Crystal record: K3NiCrO4 (Cmcm)

The starting structure is that of K3Ni2O4 (Cmcm), with the Ni on one of its sites replaced by Cr.

VASP relaxed the atoms and the lattice in PBE+U, with PBE PAW potentials (O, K_sv, Cr_pv, Ni_pv), a 520 eV cutoff, Gaussian smearing of 0.05 eV, U = 3.7 eV on Cr d, U = 6.2 eV on Ni d and 5×5×2 k-points along the computed cell's own vectors. r2SCAN was run once at that geometry, with no U, from the same starting spins. Its potential for Cr has the 3p shell in the core. The spins are collinear and spin–orbit coupling is left out, so no moment has an orbital part. An atom's moment is the part within a sphere round it, so the atoms' moments needn't add up to the cell's. In a test, such moments on V to Ni lay typically 0.2 to 0.4 μB from measured ordered moments. In a test, a search of spin orders like the one below ended with antiparallel spins for three in four known antiferromagnets, and with parallel ones for seven in eight ferromagnets.

Computing times, on virtual CPUs of a shared server
Method | k-points | Work | Runs | Total CPU time
PBE+U (VASP) | 5×5×2 | 1 cell of 18 atoms, relaxed | 12 | 16 h
r2SCAN (VASP) | 5×5×2 | 1 cell of 18 atoms, fixed geometry | 1 | 1.7 h
A total includes any relaxation, mostly from another method's geometry, and further runs for band edges, spin states, other properties or references, whose cells and meshes can differ.

The PBE+U formation energy is against the pure elements, each relaxed by the same method but with no U on Cr or Ni. It includes the fitted corrections of Wang et al. (2021) that the Materials Project uses: −0.687 eV for each O, −1.999 eV for each Cr and −2.541 eV for each Ni. In a test on known compounds, such values lay typically 0.05 eV per atom from measured enthalpies, and over 0.18 in one case of ten. It doesn't show whether the crystal is stable against other compounds.

The crystal is orthorhombic (Cmcm). Its 18-atom cell in extended XYZ format, in Å:
18
Lattice="3.1151 -4.6212 0 3.1151 4.6212 0 0 0 10.8699" pbc="T T T"
O 1.83 -0.572 6.725
O 1.83 -0.572 9.58
O 4.401 -0.572 6.725
O 1.83 0.572 1.29
O 4.401 0.572 4.145
O 4.401 -0.572 9.58
O 1.83 0.572 4.145
O 4.401 0.572 1.29
K 3.115 -2.855 2.717
K 3.115 2.855 8.152
K 3.115 -3.219 6.126
K 3.115 3.219 0.691
K 3.115 3.219 4.744
K 3.115 -3.219 10.179
Cr 3.115 -0.519 8.152
Cr 3.115 0.519 2.717
Ni 3.115 0 5.435
Ni 3.115 0 0

Spin moments in μB, in the same order of atoms:
PBE+U: −0.03 −0.03 −0.03 −0.03 −0.03 −0.03 −0.03 −0.03 0.01 0.01 0.00 0.00 0.00 0.00 2.86 2.86 0.02 0.02
r2SCAN: −0.04 −0.04 −0.04 −0.04 −0.04 −0.04 −0.04 −0.04 0.01 0.01 0.00 0.00 0.00 0.00 2.96 2.96 −0.06 −0.06

Net spin moment of the 18-atom cell: PBE+U gives 6.00 μB, r2SCAN gives 5.99 μB
Formation energy: PBE+U gives −1.543 eV/atom
Volume: PBE+U gives 17.39 Å³ per atom

In PBE+U the state given has parallel spins, and a gap at the computed k-points. Its spins started with sizes of 4 μB on Cr and 3 μB on Ni. The crystal was first relaxed from a start with parallel spins, and one other pattern of signs was then tried at that geometry. The first state is the one given. The other had antiparallel spins that cancel, and lay 42 meV per atom of Cr above it. An order that wasn't tried may lie lower. The relaxation kept the symmetry of the atoms and their starting spins. Any distortions of under 0.02 Å were then averaged out.